Hexagonal Fe3Co7 from first principles

The starting structure is that of Co (P6_3/mmc), with 3/10 of the Co replaced by Fe in one ordered arrangement.

Method
We optimised the atoms and lattice with plane-wave r2SCAN in our DFT code, keeping the symmetry. We then ran r2SCAN-L (VASP) on the result. For comparison we relaxed it with the machine-learned potential PET-OMat-S.

Computing times, on virtual CPUs of a shared AMD EPYC server
Method | k-points | One run
r2SCAN (our DFT code) | 16×16×2 | 1.8 min on 2 CPUs
r2SCAN-L (VASP) | 16×16×2 | not given
r2SCAN+rVV10 (our DFT code) | 16×16×2 | 2 min on 4 CPUs
PET-OMat-S | n/a | under 1 s on 1 CPU
One run is the wall time to compute the 10-atom cell from scratch, at fixed geometry with those k-points, plus any analysis of its bands, orbitals and charges, which differs between methods.

r2SCAN tends to overstate a metal's moments. r2SCAN-L is an orbital-free form of r2SCAN, which takes the density's Laplacian in place of the kinetic energy density. The density of states is a broadened average over interpolated bands, and can be 20% or more from the value at the Fermi level itself. Bulk Fe3Co7 was computed with parallel spins. At its relaxed geometry under PBEsol, the lower of two antiparallel starts ends within 15 meV per magnetic atom, so the true order is left open. That test may not hold for r2SCAN, which finds much larger moments. The k-mesh alone can make changes of about 3% in the density of states, so its trend here is hardly resolved.

Structure
Hexagonal, P-6m2 (No. 187), with a = 2.477 Å, c = 20.968 Å
Fe 2i (2/3, 1/3, 0.2060), 1e (2/3, 1/3, 0)
Co 2g (0, 0, 0.1030), 2g (0, 0, 0.3082), 2i (2/3, 1/3, 0.4031), 1b (0, 0, 1/2)

Stability
At 0 K, PET-OMat-S finds no imaginary vibration at the zone centre. In r2SCAN it is unstable against its elements.

Properties
Property | Method and value
Formation energy (eV/atom) | r2SCAN gives 0.060, PET-OMat-S gives 0.047
Bulk modulus (GPa) | PET-OMat-S gives 95
Density of states within 0.4 eV of E_F (states/eV per atom) | r2SCAN gives 0.89, r2SCAN-L gives 1.04

Experiment
A sample of this composition has been made, with a cell that fits Im-3m (Patelli et al., 2022).